In3BAsSb3 (R3m)

In3BAsSb3 was modelled from In3GaAsSb3 (R3m; itself made from InSb by substitution) by replacing Ga by B.

We optimised the atoms and lattice with plane-wave r2SCAN, keeping the symmetry. For comparison we relaxed it with PBEsol and the machine-learned potential MACE-MPA-0.

Computing times, on virtual CPUs of a shared AMD EPYC server
Method | k-points | One run
r2SCAN | 9×9×9 | 2.6 min on 1 CPU
PBEsol | 9×9×9 | 92 s on 1 CPU
HSE06 | 9×9×9 | 78 s on 16 CPUs
MACE-MPA-0 | n/a | under 1 s on 1 CPU
One run is the wall time to compute the 8-atom cell from scratch, at fixed geometry with those k-points, plus any analysis of its bands, orbitals and charges, which differs between methods.

The hardness isn't simulated, but is estimated as 0.151 times the shear modulus, by Teter's empirical rule. In tests on known covalent crystals, that was typically within 20% of the measured hardness, and at times 50% off. It leaves out the hardening of real samples by alloying, dopants and other defects.

The crystal is trigonal (R3m). Its primitive cell in JSON:
{"lattice_angstrom": [[-4.3329, 0.0, 0.0], [2.1664, -3.7524, 0.0], [2.1664, 1.2508, 14.3902]], "species": ["B", "As", "In", "In", "In", "Sb", "Sb", "Sb"], "fractional": [[0.4945, 0.7473, 0.2418], [0.8814, 0.9407, 0.8221], [0.0029, 0.0015, 0.0044], [0.5068, 0.2534, 0.7602], [0.9898, 0.4949, 0.4848], [0.3763, 0.1881, 0.5644], [0.859, 0.4295, 0.2885], [0.3892, 0.6946, 0.0838]]}

At 0 K, r2SCAN finds no imaginary vibration at the zone centre. In r2SCAN it is unstable against its elements.

Property | Method and value
Formation energy (eV/atom) | r2SCAN gives 0.064, PBEsol gives 0.200, MACE-MPA-0 gives 0.146
Volume per atom (Å³) | r2SCAN gives 29.25, PBEsol gives 28.68, MACE-MPA-0 gives 30.09
Bulk modulus (GPa) | PBEsol gives 52, MACE-MPA-0 gives 49
Vickers hardness estimate (GPa) | PBEsol gives 3.5, MACE-MPA-0 gives 2.6

It has no band gap in r2SCAN. It has none in HSE06 either.